YCuPdIn (F-43m)

YCuPdIn was modelled from YPtPdIn (F-43m) by replacing Pt by Cu.

How was it computed?
Structure relaxed by r2SCAN in our DFT code. Relaxed separately: the hybrid HSE06 (our DFT code).

Computing times, on virtual CPUs of a shared AMD EPYC server
Method | k-points | One run
r2SCAN (our DFT code) | 10×10×10 | 30 s on 1 CPU
LAK (VASP) | 10×10×10 | not given
HSE06 (our DFT code) | 8×8×8 | 42 s on 4 CPUs
One run is the wall time to compute the 4-atom cell from scratch, at fixed geometry with those k-points, plus any analysis of its bands, orbitals and charges, which differs between methods.

The plasma energy is the unscreened one, from the bands' slopes on the Fermi surface, which was sampled on a fine grid of its own, and not on the k-mesh. It is not the plasmon's energy, which is shifted by transitions between bands. Among metals that have been measured, Drude fits to optical data mostly come within 10% of such values for simple and noble metals. They are up to about 40% lower for transition metals and their compounds, and lower still for strongly correlated ones. The product ρλ of resistivity and mean free path follows from the Fermi surface alone, which was sampled on a fine grid of its own, and not on the k-mesh. It assumes one mean free path λ for all electrons, and gives neither ρ nor λ by itself. The smaller it is, the less resistivity a thin film's or wire's surfaces add. As a guide to real films it is rough: among metals that have been measured, fits to resistivity against thickness match it for some, and are larger for most, at times tenfold. HSE06 tends to make a metal's bands too wide and its moments too large, so a GGA is often nearer to measurement.

What does the calculation predict?
Property | Method and value
Formation energy (eV/atom) | r2SCAN gives −0.599, HSE06 gives −0.690
Volume per atom (Å³) | r2SCAN gives 18.74, HSE06 gives 18.97
Drude plasma energy (mean over directions), in eV | r2SCAN gives 5.34
Resistivity times mean free path, ρλ (mean over directions), in 10⁻¹⁶ Ω m² | r2SCAN gives 11.1

It has no band gap in r2SCAN, and the states at the Fermi level are mainly Y d and In p. It has none in HSE06 either.

What is known of its stability?
At 0 K, r2SCAN finds no imaginary vibration at the zone centre, though the machine-learned potential PET-OMat-S finds a vibration that is very soft or unstable.

Where are the atoms?
The crystal is cubic (F-43m). Its primitive cell in POSCAR format:
YCuPdIn
1.0
0 3.3467 3.3467
3.3467 0 3.3467
3.3467 3.3467 0
Y Pd In Cu
1 1 1 1
Direct
0 0 0
0.75 0.75 0.75
0.5 0.5 0.5
0.25 0.25 0.25